Crystal record: YPb2BiO6 (Fm-3m)

YPb2BiO6 was built from ScPb2SbO6 (Fm-3m; itself made from ScPb2TaO6 by substitution) by replacing Sb by Bi, then replacing Sc by In, then replacing In by Y.

How was it computed?
Structure relaxed by PBE in the program VASP. Also run on that structure: the hybrid HSEsol (VASP). Relaxed separately: the machine-learned potential SevenNet-l3i5.

Computing times, on virtual CPUs of a shared server
Method | k-points | One run
PBE (VASP) | 6×6×6 | 2.4 min on 1 CPU
LAK (VASP) | 6×6×6 | 2.6 min on 2 CPUs
HSEsol (VASP) | 3×3×3 | 5.4 min on 4 CPUs
SevenNet-l3i5 | n/a | under 1 s on 1 CPU
One run is the wall time to compute the 10-atom cell from scratch, at fixed geometry with those k-points, plus any analysis of its bands, orbitals and charges, which differs between methods.

A machine-learned potential finds that this structure, once disturbed, distorts and gains at least 93 meV per atom. The HSEsol k-mesh misses a band edge, which was reached by a step of 0.55 eV along the PBE bands. Spin-orbit coupling is left out of the properties listed below, though the crystal holds Bi and Pb.

Where are the atoms?
The crystal is cubic (Fm-3m). Its primitive cell in fractional coordinates:
a, b, c = 6.072, 6.072, 6.072 Å; α, β, γ = 60°, 60°, 60°
O 0.2562 0.2562 0.7438
O 0.7438 0.7438 0.2562
O 0.7438 0.2562 0.7438
O 0.2562 0.7438 0.2562
O 0.2562 0.7438 0.7438
O 0.7438 0.2562 0.2562
Y 0 0 0
Bi 0.5 0.5 0.5
Pb 0.25 0.25 0.25
Pb 0.75 0.75 0.75

Y has 6 O at 2.20 Å; Bi has 6 O at 2.09 Å.

What does the calculation predict?
Property | PBE | HSEsol | SevenNet-l3i5
Band gap (eV) | 1.94 | 3.31 | n/a
Formation energy (eV/atom) | −1.563 | n/a | −1.516
Volume per atom (Å³) | 15.83 | n/a | 16.01
Harmonic-mean electron mass (m_e) | 0.332 | n/a | n/a
Highest TO phonon at Γ (cm⁻¹) | 719 | n/a | 730

In PBE the gap is direct; the valence edge is mainly O p.

What is known of its stability?
At 0 K, PBE finds it unstable, with imaginary vibration at the zone centre (down to 193i cm⁻¹).